Relaxed structures from a DFT study of Sr on Ga's site in ZnInGaO4 (R3m)

They can include metastable forms and reference structures, such as a clean host or a free molecule. Learned potentials proposed many of the starting structures, and made any amorphous part.

A periodic cell (Ga8In9O36SrZn9, charge -1), relaxed in r2SCAN:
63
Lattice="-4.966 -8.6013 0 4.966 -8.6013 0 -1.6553 -4.7785 8.5883" pbc="T T T"
Zn -4.954 -8.609 0.034
Zn -3.314 -5.798 0.016
Zn -1.595 -2.827 0.017
O 1.651 -12.419 0.06
O -0.052 -15.298 0.541
O -1.7 -12.454 0.542
O -0.005 -9.507 0.545
O 3.285 -9.499 0.539
O -1.608 -6.722 0.528
O 0.051 -3.865 0.525
O -3.286 -9.581 0.58
O 1.648 -6.693 0.567
O 1.655 -14.67 2.419
Sr 1.673 -12.41 2.448
O 3.633 -11.283 2.405
O 0.021 -17.21 2.471
O -1.652 -14.346 2.535
Ga -1.713 -12.43 2.524
O -0.289 -11.303 2.451
Ga -0.034 -9.504 2.525
O 1.661 -8.607 2.541
Ga -1.622 -6.746 2.525
Ga 1.653 -6.694 2.522
O 0.003 -5.74 2.5
Ga 0.071 -3.832 2.525
Ga -0.026 -15.353 2.56
O -3.305 -11.461 2.563
Ga -3.315 -9.563 2.558
Ga 3.354 -9.494 2.562
O -1.672 -8.611 2.562
O -1.632 -18.141 4.525
O -3.325 -15.285 4.46
O -0.005 -15.327 4.524
O -4.979 -12.458 4.484
O -1.654 -12.447 4.491
O 0.013 -9.552 4.492
O -3.345 -9.541 4.506
O -1.639 -6.671 4.483
O 1.662 -12.429 4.752
In -1.663 -14.339 5.532
In -3.315 -11.477 5.512
In -1.654 -8.598 5.515
In 1.65 -8.597 5.531
In 1.662 -14.345 5.617
In -0.012 -11.464 5.601
In 3.32 -11.473 5.626
In -0.004 -5.738 5.555
In 0 -17.206 5.734
O -1.73 -16.206 6.605
O -3.318 -13.382 6.594
O -0.051 -13.398 6.636
O -4.948 -10.587 6.615
O -1.67 -10.508 6.59
O 1.643 -10.462 6.642
O -3.24 -7.626 6.618
O -0.003 -7.643 6.594
O -1.608 -4.809 6.671
Zn -3.322 -13.39 8.545
Zn -1.653 -10.524 8.549
Zn 0.001 -7.647 8.544
Zn -1.715 -16.215 8.582
Zn -0.009 -13.373 8.577
Zn 1.642 -10.522 8.584

A periodic cell (Ga8In9O36SrZn9, charge +1), relaxed in r2SCAN:
63
Lattice="-4.966 -8.6013 0 4.966 -8.6013 0 -1.6553 -4.7785 8.5883" pbc="T T T"
Zn -0.339 -11.254 0.004
Zn -4.917 -8.684 0.039
Zn 1.691 -8.578 0.021
Zn 3.262 -5.723 0.007
Zn -3.283 -6.102 0.067
O -0.142 -15.384 0.471
O -1.829 -12.45 0.483
O 0 -9.4 0.494
O -1.478 -6.735 0.505
O -3.211 -9.56 0.574
O 3.333 -9.556 0.558
O 1.632 -6.672 0.561
O 0.082 -3.81 0.572
O 2.398 -12.033 1.16
O -0.391 -11.263 2.146
O -3.335 -6.253 2.147
O 3.152 -11.587 2.4
O -0.033 -17.334 2.492
Ga -0.084 -15.481 2.475
O -1.618 -14.31 2.473
Ga -1.832 -12.384 2.461
Ga -3.283 -9.557 2.523
Ga 3.26 -9.602 2.523
Ga -0.014 -9.506 2.485
O 1.668 -8.595 2.487
Ga -1.6 -6.742 2.485
Ga 1.68 -6.679 2.501
Ga -0.032 -3.849 2.518
O -3.415 -11.445 2.601
O 0.023 -5.732 2.579
O -1.64 -8.602 2.65
Sr 1.085 -12.785 2.896
O -3.244 -15.3 4.444
O 0.047 -15.257 4.436
O -1.542 -12.404 4.423
O 0.083 -9.631 4.442
O -1.709 -6.588 4.44
O -1.63 -18.232 4.47
O -5.055 -12.337 4.465
O -3.345 -9.542 4.478
O 1.723 -12.388 4.943
In -1.617 -8.585 5.358
In 0.014 -5.708 5.432
In -0.009 -17.193 5.547
In -1.62 -14.321 5.515
In -3.288 -11.451 5.473
In 1.682 -8.592 5.515
In 1.7 -14.332 5.75
In 0.013 -11.427 5.75
In 3.356 -11.442 5.8
O -3.308 -13.348 6.497
O -0.019 -7.619 6.494
O -1.674 -10.441 6.563
O -3.277 -7.686 6.554
O -1.628 -16.239 6.67
O -0.052 -13.417 6.668
O -4.909 -10.464 6.745
O 1.67 -10.373 6.677
O -1.511 -4.853 6.702
Zn -3.292 -13.349 8.442
Zn -0.04 -7.591 8.432
Zn -3.038 -7.535 8.403
Zn -1.615 -10.457 8.514

A periodic cell (Ga8In9O36SrZn9, atomic moments summing to 0.9 μB), relaxed in r2SCAN:
63
Lattice="-4.966 -8.6013 0 4.966 -8.6013 0 -1.6553 -4.7785 8.5883" pbc="T T T"
Zn -0.067 -11.433 0.013
Zn -4.946 -8.615 0.036
Zn 1.643 -8.588 0.005
Zn -3.306 -5.81 0.037
Zn 3.289 -5.737 0.006
Zn -1.587 -2.837 0.041
O 1.649 -12.423 0.142
O -0.065 -15.304 0.522
O -1.719 -12.459 0.527
O -0.005 -9.489 0.526
O 3.288 -9.495 0.52
O -1.59 -6.721 0.522
O 0.06 -3.87 0.521
O -3.285 -9.575 0.578
O 1.647 -6.689 0.569
O 1.652 -14.688 2.345
O -0.293 -11.3 2.341
O 3.615 -11.291 2.34
O 0.014 -17.212 2.473
O -1.65 -14.342 2.526
Ga -1.721 -12.428 2.524
Sr 1.661 -12.427 2.517
Ga -0.032 -9.5 2.526
O 1.662 -8.606 2.524
Ga -1.617 -6.75 2.525
Ga 1.655 -6.692 2.527
O 0.003 -5.738 2.521
Ga 0.07 -3.828 2.525
Ga -0.034 -15.356 2.558
O -3.309 -11.457 2.563
Ga -3.31 -9.558 2.553
Ga 3.349 -9.497 2.558
O -1.666 -8.611 2.56
O -1.637 -18.162 4.517
O -3.31 -15.295 4.464
O 0.01 -15.31 4.518
O -4.998 -12.429 4.482
O -1.628 -12.433 4.481
O 0.019 -9.579 4.481
O -3.342 -9.54 4.503
O -1.669 -6.665 4.483
O 1.661 -12.432 4.785
In -1.659 -14.337 5.536
In -3.313 -11.474 5.51
In -1.653 -8.599 5.513
In 1.654 -8.601 5.536
In -0.004 -5.734 5.534
In -0.011 -11.463 5.638
In 0.001 -17.205 5.673
In 1.662 -14.35 5.666
In 3.322 -11.47 5.665
O -1.703 -16.22 6.624
O -3.318 -13.377 6.578
O -4.941 -10.561 6.645
O -1.674 -10.503 6.59
O -3.259 -7.646 6.648
O -0.005 -7.643 6.579
O -0.054 -13.402 6.652
O 1.646 -10.457 6.653
O -1.598 -4.813 6.674
Zn -3.324 -13.385 8.533
Zn -1.648 -10.521 8.548
Zn -0.002 -7.636 8.533

A periodic cell (Ga24In25O100SrZn25, charge -1), relaxed in r2SCAN:
175
Lattice="-8.2766 -4.7785 8.5883 0 9.557 8.5883 -8.2766 4.7785 -8.5883" pbc="T T T"
Zn -8.272 4.779 -8.575
O -8.272 4.778 -6.098
Ga -9.917 3.827 -6.031
Ga -6.627 3.828 -6.034
Ga -8.27 6.678 -6.031
O -9.898 3.837 -4.082
O -6.646 3.84 -4.084
O -8.27 6.658 -4.082
In -13.237 1.912 -3.024
In -9.928 1.911 -3.037
In -6.618 1.913 -3.045
In -3.308 1.912 -3.026
In -11.582 4.777 -3.045
In -4.963 4.779 -3.044
In -9.926 7.645 -3.045
In -6.617 7.646 -3.037
In -8.272 10.512 -3.024
In -8.272 4.779 -2.859
O -8.271 2.795 -1.977
O -11.59 2.865 -1.983
O -4.956 2.863 -1.986
O -9.991 5.771 -1.98
O -6.554 5.769 -1.976
O -8.274 8.609 -1.982
Zn -8.271 2.796 0.01
Zn -11.599 2.858 -0.021
Zn -4.937 2.852 -0.023
Zn -9.986 5.768 0.005
Zn -6.555 5.769 0.011
Zn -8.273 8.623 -0.021
O -8.273 4.778 0.101
O -9.987 1.879 0.533
O -6.553 1.876 0.534
O -11.639 4.745 0.536
O -4.899 4.739 0.534
O -9.928 7.712 0.536
O -6.62 7.715 0.533
O -13.258 1.9 0.566
O -3.281 1.898 0.568
O -8.272 10.537 0.566
O -8.271 2.506 2.429
O -10.235 5.912 2.444
O -6.304 5.914 2.424
Ga -11.603 -0.971 2.534
Ga -8.271 -0.954 2.539
Ga -4.94 -0.973 2.535
O -9.956 -0.06 2.519
O -6.587 -0.06 2.536
O -13.246 -0.004 2.528
O -3.297 -0.006 2.529
Ga -9.967 1.83 2.531
Ga -6.577 1.829 2.53
Ga -13.24 1.911 2.532
Ga -3.303 1.909 2.533
O -14.9 2.864 2.526
O -11.584 2.866 2.516
O -4.959 2.865 2.52
O -1.641 2.862 2.529
Ga -14.915 4.769 2.535
Ga -11.672 4.785 2.53
Sr -8.27 4.777 2.468
Ga -4.871 4.783 2.53
Ga -1.625 4.768 2.535
O -13.302 5.739 2.534
O -3.24 5.737 2.536
Ga -13.236 7.644 2.539
Ga -3.308 7.643 2.539
Ga -9.979 7.719 2.53
Ga -6.567 7.72 2.531
O -8.273 8.603 2.517
O -11.62 8.654 2.534
O -4.924 8.655 2.52
Ga -11.586 10.535 2.535
Ga -8.273 10.515 2.532
Ga -4.958 10.538 2.534
O -9.928 11.476 2.526
O -6.617 11.477 2.529
O -11.591 -0.963 4.487
O -8.276 -0.955 4.488
O -4.953 -0.967 4.489
O -13.232 1.917 4.473
O -9.939 1.909 4.501
O -6.608 1.912 4.501
O -3.313 1.915 4.473
O -14.907 4.775 4.49
O -11.592 4.767 4.503
O -4.959 4.771 4.501
O -1.637 4.777 4.489
O -13.24 7.646 4.489
O -3.309 7.647 4.488
O -9.923 7.658 4.502
O -6.621 7.655 4.5
O -11.587 10.526 4.489
O -8.274 10.505 4.473
O -4.959 10.523 4.487
O -8.271 4.778 4.762
In -6.612 0.002 5.548
In -3.306 5.729 5.548
In -8.273 -2.867 5.563
In -9.933 0.001 5.555
In -11.588 2.864 5.563
In -8.273 2.855 5.638
In -4.958 2.865 5.559
In -13.241 5.728 5.552
In -9.94 5.741 5.631
In -6.607 5.74 5.641
In -14.894 8.602 5.563
In -11.58 8.607 5.551
In -8.273 8.607 5.562
In -4.966 8.605 5.555
In -1.652 8.602 5.563
O -9.925 -1.914 6.618
O -6.621 -1.912 6.616
O -11.58 0.946 6.614
O -8.272 0.937 6.633
O -4.964 0.946 6.611
O -13.245 3.831 6.619
O -3.3 3.83 6.612
O -14.895 6.695 6.617
O -11.6 6.7 6.629
O -4.946 6.699 6.633
O -1.653 6.694 6.616
O -13.243 9.556 6.616
O -9.938 9.558 6.619
O -6.607 9.559 6.613
O -3.304 9.556 6.618
O -9.978 3.795 6.68
O -6.567 3.793 6.681
O -8.274 6.747 6.68
Zn -9.915 -1.917 8.588
Zn -6.624 -1.915 8.585
Zn -11.558 0.948 8.574
Zn -8.267 0.954 8.596
Zn -4.977 0.954 8.57
Zn -13.227 3.842 8.584
Zn -9.939 3.817 8.626
Zn -6.605 3.816 8.628
Zn -3.313 3.839 8.57
Zn -14.892 6.7 8.586
Zn -11.584 6.692 8.59
Zn -8.272 6.702 8.626
Zn -4.957 6.689 8.597
Zn -1.651 6.699 8.586
Zn -9.939 9.538 8.583
Zn -6.6 9.539 8.572
Zn -13.247 9.553 8.585
Zn -3.295 9.551 8.588
O -6.626 -0.01 9.15
O -13.24 5.757 9.149
O -11.604 8.593 9.149
O -8.269 -2.868 9.16
O -9.908 -0.013 9.152
O -11.596 2.852 9.17
O -8.272 2.862 9.166
O -4.943 2.856 9.169
O -9.934 5.737 9.166
O -6.612 5.737 9.166
O -3.302 5.749 9.15
O -14.894 8.602 9.159
O -8.266 8.619 9.17
O -4.941 8.593 9.152
O -1.649 8.6 9.16
O -8.269 0.961 11.108
Ga -8.272 2.868 11.129
O -9.927 3.823 11.107
O -6.617 3.823 11.104
Ga -9.928 5.734 11.128
Ga -6.618 5.733 11.129
O -11.578 6.687 11.112
O -8.273 6.688 11.106
O -4.965 6.685 11.107
O -8.274 2.871 13.076
O -9.926 5.733 13.077
O -6.621 5.733 13.076
O -8.273 4.779 15.214

A periodic cell (Ga8In9O36SrZn9, charge -1), relaxed in HSE06:
63
Lattice="-4.966 -8.6013 0 4.966 -8.6013 0 -1.6553 -4.7785 8.5883" pbc="T T T"
Zn -4.958 -8.608 0.027
Zn -3.312 -5.795 0.002
Zn -1.599 -2.833 0.001
O 1.654 -12.422 0.104
O -0.047 -15.296 0.537
O -1.695 -12.448 0.545
O -0.004 -9.514 0.545
O 3.288 -9.512 0.537
O -1.609 -6.715 0.529
O 0.045 -3.86 0.526
O -3.291 -9.575 0.582
O 1.652 -6.692 0.575
O 1.654 -14.664 2.436
O 3.608 -11.297 2.425
O 0.014 -17.209 2.485
O -1.649 -14.34 2.535
Ga -1.71 -12.421 2.527
Sr 1.669 -12.422 2.46
O -0.272 -11.313 2.459
Ga -0.036 -9.513 2.527
O 1.66 -8.609 2.539
Ga -1.629 -6.745 2.528
Ga 1.653 -6.692 2.527
O -0.002 -5.737 2.507
Ga 0.063 -3.824 2.527
Ga -0.022 -15.351 2.559
O -3.308 -11.462 2.561
Ga -3.313 -9.56 2.553
Ga 3.352 -9.505 2.56
O -1.666 -8.609 2.559
O -1.64 -18.144 4.524
O -3.322 -15.287 4.463
O -0.007 -15.317 4.525
O -4.977 -12.454 4.489
O -1.652 -12.444 4.497
O 0.014 -9.555 4.497
O -3.337 -9.546 4.501
O -1.636 -6.673 4.489
O 1.661 -12.429 4.743
In -1.662 -14.337 5.534
In -3.314 -11.48 5.513
In -1.649 -8.598 5.515
In 1.651 -8.599 5.533
In 1.66 -14.344 5.617
In -0.01 -11.465 5.609
In 3.318 -11.471 5.623
In -0.002 -5.736 5.552
In -0.005 -17.201 5.703
O -1.72 -16.212 6.592
O -3.317 -13.382 6.591
O -0.05 -13.399 6.634
O -4.949 -10.573 6.597
O -1.669 -10.508 6.587
O 1.644 -10.463 6.636
O -3.251 -7.633 6.597
O -0.002 -7.642 6.591
O -1.607 -4.808 6.659
Zn -3.318 -13.386 8.549
Zn 0 -7.646 8.548
Zn -1.71 -16.218 8.572
Zn -0.01 -13.375 8.58
Zn -1.649 -10.522 8.556
Zn 1.644 -10.514 8.583

A periodic cell (Ga8In9O36SrZn9, charge +1), relaxed in HSE06:
63
Lattice="-4.966 -8.6013 0 4.966 -8.6013 0 -1.6553 -4.7785 8.5883" pbc="T T T"
Zn -4.918 -8.659 0.023
Zn 1.679 -8.585 0.013
Zn -3.281 -6.13 0.041
Zn 3.268 -5.73 0
O -0.117 -15.364 0.484
O -1.792 -12.453 0.493
O -0.002 -9.423 0.498
O -1.504 -6.742 0.504
O -3.23 -9.561 0.574
O 3.342 -9.533 0.558
O 1.642 -6.681 0.566
O 0.092 -3.822 0.567
O 2.465 -11.988 1.192
O 1.636 -14.825 2.177
O -0.389 -11.262 2.177
O 3.197 -11.552 2.379
O -0.029 -17.311 2.501
Ga -0.069 -15.459 2.491
O -1.625 -14.317 2.482
Ga -1.817 -12.388 2.477
Ga -3.293 -9.56 2.525
Ga 3.265 -9.571 2.519
Ga -0.028 -9.506 2.499
O 1.655 -8.6 2.491
Ga -1.61 -6.75 2.5
Ga 1.674 -6.683 2.507
Ga -0.015 -3.861 2.516
O -3.405 -11.451 2.583
O -1.652 -8.606 2.615
O 0.012 -5.741 2.551
Sr 1.143 -12.74 2.874
O -1.567 -12.407 4.441
O -1.639 -18.221 4.466
O -3.264 -15.299 4.451
O 0.035 -15.266 4.453
O -5.045 -12.356 4.462
O 0.058 -9.616 4.457
O -3.34 -9.546 4.482
O -1.7 -6.614 4.456
O 1.707 -12.394 4.942
In -1.626 -8.593 5.392
In -0.01 -17.199 5.537
In -1.629 -14.32 5.505
In -3.296 -11.453 5.476
In 1.668 -8.597 5.513
In 0.004 -5.716 5.453
In 1.688 -14.334 5.733
In 0.002 -11.431 5.741
In 3.345 -11.443 5.761
O -3.314 -13.353 6.499
O -0.018 -7.623 6.508
O -1.637 -16.243 6.642
O -1.68 -10.458 6.567
O -3.289 -7.679 6.554
O -0.058 -13.418 6.657
O -4.926 -10.476 6.711
O 1.662 -10.387 6.662
O -1.53 -4.844 6.682
Zn -3.005 -7.512 8.4
Zn -3.29 -13.362 8.454
Zn -1.618 -10.48 8.527
Zn -0.019 -7.608 8.458
Zn -1.996 -16.03 8.571

A periodic cell (Ga8In9O36SrZn9, net moment 1 μB), relaxed in HSE06:
63
Lattice="-4.966 -8.6013 0 4.966 -8.6013 0 -1.6553 -4.7785 8.5883" pbc="T T T"
Zn -4.952 -8.612 0.025
Zn -3.303 -5.928 0.003
Zn -1.486 -2.78 0.003
O 1.652 -12.424 0.162
O -0.059 -15.306 0.524
O -1.712 -12.455 0.536
O -0.005 -9.497 0.536
O 3.292 -9.502 0.523
O -1.588 -6.721 0.531
O 0.058 -3.871 0.53
O -3.289 -9.573 0.581
O 1.646 -6.687 0.587
O 1.656 -14.664 2.371
O -0.268 -11.315 2.379
O 3.595 -11.307 2.369
O 0.01 -17.21 2.51
Ga -0.026 -15.345 2.543
O -1.647 -14.338 2.53
Ga -1.713 -12.421 2.53
Sr 1.663 -12.43 2.529
Ga -3.304 -9.563 2.538
Ga -0.034 -9.511 2.531
Ga 3.343 -9.51 2.543
O 1.66 -8.61 2.53
Ga -1.627 -6.748 2.538
Ga 1.656 -6.692 2.535
O -0.004 -5.734 2.548
Ga 0.063 -3.821 2.537
O -3.31 -11.463 2.558
O -1.661 -8.607 2.558
O -1.653 -18.167 4.507
O -3.302 -15.299 4.479
O 0.007 -15.292 4.508
O -4.989 -12.42 4.506
O -1.64 -12.434 4.494
O -3.325 -9.551 4.489
O 0.014 -9.569 4.494
O -1.672 -6.676 4.507
O 1.667 -12.434 4.758
In -1.656 -14.334 5.542
In -3.309 -11.477 5.523
In -1.649 -8.602 5.524
In 1.652 -8.604 5.542
In -0.003 -5.734 5.532
In -0.006 -17.201 5.556
In -0.015 -11.462 5.628
In 1.655 -14.35 5.669
In 3.322 -11.464 5.668
O -1.666 -16.243 6.611
O -3.321 -13.382 6.582
O -0.049 -13.395 6.637
O -4.944 -10.509 6.629
O -1.673 -10.504 6.588
O 1.643 -10.466 6.637
O -3.304 -7.667 6.628
O -0.004 -7.638 6.582
O -1.602 -4.81 6.661
Zn -3.316 -13.384 8.54
Zn -0.002 -7.643 8.539
Zn -1.825 -16.151 8.57
Zn -0.013 -13.357 8.587
Zn -1.637 -10.526 8.555
Zn 1.627 -10.517 8.587

A periodic cell (Ga8In9O36SrZn9, charge +1), relaxed in DD-RSH-CAM:
63
Lattice="-4.966 -8.6013 0 4.966 -8.6013 0 -1.6553 -4.7785 8.5883" pbc="T T T"
Zn -4.922 -8.644 0.022
Zn 1.667 -8.585 0.016
Zn -3.284 -6.139 0.041
Zn 3.27 -5.732 0.003
O -0.109 -15.357 0.499
O -1.781 -12.453 0.505
O -0.013 -9.429 0.51
O -1.52 -6.749 0.512
O -3.241 -9.565 0.577
O 3.344 -9.518 0.559
O 1.642 -6.681 0.573
O 0.1 -3.827 0.567
O 2.511 -11.96 1.209
O 1.635 -14.804 2.197
O -0.385 -11.265 2.195
O 3.247 -11.519 2.368
O -0.026 -17.295 2.496
Ga -0.063 -15.444 2.498
O -1.632 -14.322 2.478
Ga -1.806 -12.393 2.485
Ga -3.3 -9.564 2.525
Ga -0.039 -9.506 2.503
Ga 3.272 -9.549 2.513
O 1.649 -8.604 2.483
Ga -1.62 -6.756 2.505
Ga 1.667 -6.687 2.509
O 0.004 -5.746 2.536
Ga 0.002 -3.867 2.512
O -3.394 -11.456 2.573
O -1.66 -8.608 2.604
Sr 1.195 -12.702 2.869
O -3.273 -15.301 4.448
O -1.577 -12.412 4.445
O -1.642 -18.214 4.461
O 0.028 -15.273 4.459
O -5.039 -12.368 4.456
O -3.343 -9.551 4.481
O 0.048 -9.611 4.459
O -1.698 -6.627 4.459
O 1.696 -12.4 4.951
In -1.631 -8.598 5.398
In -0.013 -17.202 5.533
In -1.634 -14.324 5.498
In -3.3 -11.46 5.473
In 1.663 -8.599 5.51
In 0 -5.722 5.457
In 1.681 -14.336 5.728
In -0.004 -11.437 5.737
In 3.34 -11.448 5.742
O -3.317 -13.358 6.494
O -0.019 -7.628 6.505
O -1.646 -16.244 6.629
O -1.684 -10.468 6.563
O -3.292 -7.676 6.552
O -0.067 -13.423 6.654
O -4.935 -10.49 6.692
O 1.657 -10.391 6.654
O -1.536 -4.847 6.672
Zn -2.978 -7.492 8.403
Zn -3.292 -13.365 8.457
Zn -1.624 -10.492 8.536
Zn -0.009 -7.621 8.467
Zn -2.002 -16.026 8.576

A periodic cell (Ga8In9O36SrZn9, charge -1), relaxed in DD-RSH-CAM:
63
Lattice="-4.966 -8.6013 0 4.966 -8.6013 0 -1.6553 -4.7785 8.5883" pbc="T T T"
Zn -4.959 -8.607 0.03
Zn 1.646 -8.598 -0.001
Zn 3.301 -5.732 0.002
O 1.655 -12.424 0.138
O -0.043 -15.298 0.542
O 3.292 -9.516 0.541
O -1.61 -6.716 0.536
O 0.045 -3.857 0.534
O -1.693 -12.445 0.553
O -3.291 -9.573 0.587
O -0.004 -9.517 0.553
O 1.654 -6.692 0.586
O 1.655 -14.67 2.436
O 3.606 -11.299 2.427
O 0.012 -17.209 2.485
O -1.648 -14.339 2.531
Ga -1.711 -12.415 2.529
Sr 1.666 -12.425 2.486
O -0.276 -11.311 2.458
Ga -0.039 -9.516 2.529
O 1.659 -8.609 2.534
Ga -1.632 -6.747 2.53
Ga 1.653 -6.691 2.532
O -0.003 -5.735 2.507
Ga 0.061 -3.819 2.529
Ga -0.019 -15.352 2.556
O -3.309 -11.463 2.554
Ga -3.312 -9.56 2.551
Ga 3.354 -9.51 2.556
O -1.664 -8.608 2.553
O -1.647 -18.147 4.518
O -3.321 -15.287 4.463
O -0.009 -15.309 4.519
O -4.974 -12.452 4.489
O -1.655 -12.442 4.498
O -3.328 -9.551 4.495
O 0.012 -9.553 4.497
O -1.637 -6.676 4.489
O 1.66 -12.428 4.767
In -1.662 -14.336 5.53
In -3.313 -11.479 5.511
In -1.649 -8.598 5.512
In 1.65 -8.6 5.529
In -0.002 -5.736 5.543
In 1.659 -14.346 5.62
In -0.013 -11.464 5.614
In 3.319 -11.47 5.625
In -0.006 -17.201 5.673
O -1.712 -16.217 6.575
O -3.319 -13.383 6.582
O -0.053 -13.4 6.632
O -4.95 -10.562 6.582
O -1.668 -10.508 6.584
O 1.644 -10.46 6.633
O -3.261 -7.637 6.581
O -0.002 -7.64 6.581
O -1.604 -4.809 6.651
Zn -1.706 -16.221 8.565
Zn -3.314 -13.385 8.551
Zn -4.966 -10.572 8.585
Zn -1.649 -10.521 8.565
Zn -3.257 -7.617 8.585
Zn 0.002 -7.647 8.551

A periodic cell (Ga8In9O36SrZn9, net moment 1 μB), relaxed in DD-RSH-CAM:
63
Lattice="-4.966 -8.6013 0 4.966 -8.6013 0 -1.6553 -4.7785 8.5883" pbc="T T T"
Zn -4.953 -8.612 0.026
Zn 1.641 -8.58 0.008
Zn -3.304 -5.962 0.005
Zn 3.282 -5.738 0.008
Zn -1.459 -2.764 0.006
O 1.654 -12.427 0.145
O -0.063 -15.314 0.541
O 3.296 -9.496 0.541
O -1.584 -6.725 0.543
O 0.063 -3.873 0.543
O -1.713 -12.454 0.551
O -3.294 -9.57 0.593
O -0.006 -9.498 0.551
O 1.647 -6.689 0.599
O 1.657 -14.667 2.369
O -0.264 -11.319 2.389
O 3.594 -11.309 2.367
O 0.009 -17.211 2.519
Ga -0.025 -15.351 2.55
O -1.647 -14.338 2.529
Ga -1.713 -12.418 2.541
Ga -3.307 -9.562 2.549
Ga -0.036 -9.514 2.541
Ga 3.347 -9.51 2.55
O 1.659 -8.612 2.529
Ga -1.628 -6.752 2.546
Ga 1.655 -6.692 2.542
O -0.005 -5.734 2.55
Ga 0.065 -3.82 2.545
Sr 1.665 -12.434 2.561
O -3.309 -11.463 2.554
O -1.662 -8.61 2.553
O -1.655 -18.168 4.511
O -3.306 -15.297 4.478
O 0.005 -15.292 4.511
O -4.988 -12.423 4.506
O -1.643 -12.435 4.498
O -3.325 -9.551 4.496
O 0.013 -9.567 4.498
O -1.67 -6.677 4.506
O 1.664 -12.432 4.794
In -1.658 -14.336 5.541
In -3.311 -11.477 5.525
In -1.65 -8.601 5.526
In 1.651 -8.603 5.541
In -0.002 -5.736 5.53
In -0.008 -17.201 5.56
In -0.02 -11.459 5.637
In 1.653 -14.355 5.671
In 3.324 -11.46 5.671
O -1.675 -16.239 6.603
O -3.322 -13.383 6.58
O -0.056 -13.398 6.639
O -4.945 -10.517 6.627
O -1.677 -10.503 6.587
O 1.642 -10.46 6.639
O -3.298 -7.665 6.628
O -0.004 -7.638 6.581
O -1.599 -4.813 6.656
Zn -1.853 -16.136 8.564
Zn -3.314 -13.385 8.551
Zn -1.636 -10.527 8.56
Zn -0.001 -7.645 8.551
